Crystal record: TiWMoSe6 (P3m1)

This crystal was derived from NbWMoS6 (P3m1; itself made from WS2 by substitution) by replacing S by Se, then replacing Nb by Ti.

r2SCAN+rVV10: meta-GGA DFT (our DFT code), gave the structure
rVV10: plane-wave DFT (our DFT code), relaxed for itself

Computing times, on virtual CPUs of a shared AMD EPYC server
Method | k-points | One run
r2SCAN+rVV10 (our DFT code) | 11×11×2 | 1.9 min on 1 CPU
rVV10 (our DFT code) | 11×11×2 | 91 s on 1 CPU
OFR2 (VASP) | 11×11×2 | not given
r2SCAN (our DFT code) | 11×11×2 | 61 s on 1 CPU
HSE06 (VASP) | 10×10×2 | not given
PBEsol+DMFT (w2dynamics) | 12×12×2 | not given
One run is the wall time to compute the 9-atom cell from scratch, at fixed geometry with those k-points, plus any analysis of its bands, orbitals and charges, which differs between methods. HSE06 (VASP) takes its exact exchange from every second k-point along each axis. DMFT's k-points and times are for primitive cells, which can have fewer atoms, and one run covers its bands and all the iterations of its loop.

The crystal is trigonal (P3m1). Its primitive cell in extended XYZ format, in Å:
9
Lattice="1.6799 2.9097 0 1.6799 -2.9097 0 0 0 -19.4146" pbc="T T T"
Se 0 0 -11.307
Se 0 0 -14.57
Se 1.68 0.97 -17.756
Se 1.68 0.97 -1.627
Se 1.68 -0.97 -4.814
Se 1.68 -0.97 -8.09
Ti 1.68 -0.97 -12.941
Mo 1.68 0.97 -6.451
W 0 0 -19.4

Ti has 6 Se at 2.53 to 2.54 Å; Mo has 6 Se at 2.54 Å; W has 6 Se at 2.54 Å.

At 0 K, rVV10 finds no imaginary vibration at the zone centre.

Property | r2SCAN+rVV10 | rVV10
Formation energy (eV/atom) | −0.832 | −0.659
Volume per atom (Å³) | 21.09 | 21.68
Bulk modulus (GPa) | 47 | 47
Shear modulus (GPa) | 30 | 27
Highest TO phonon at Γ (cm⁻¹) | n/a | 317

It has no band gap in r2SCAN+rVV10. It has none in HSE06 either. The tight-binding model GFN1-xTB disagrees on the volume per atom, giving 19.10 Å³. Dynamical mean-field theory (PBEsol+DMFT in w2dynamics; U = 3.2 eV and J = 0.53 eV on Mo d; U = 3.7 eV and J = 0.57 eV on Ti d; a static U of 3 eV on Se p) describes the paramagnet at 600 K. Such results depend on U and J, and some true Mott insulators stay metals. The paramagnet is a semimetal, or has a gap too narrow to survive at this temperature. It has no large unscreened d moment.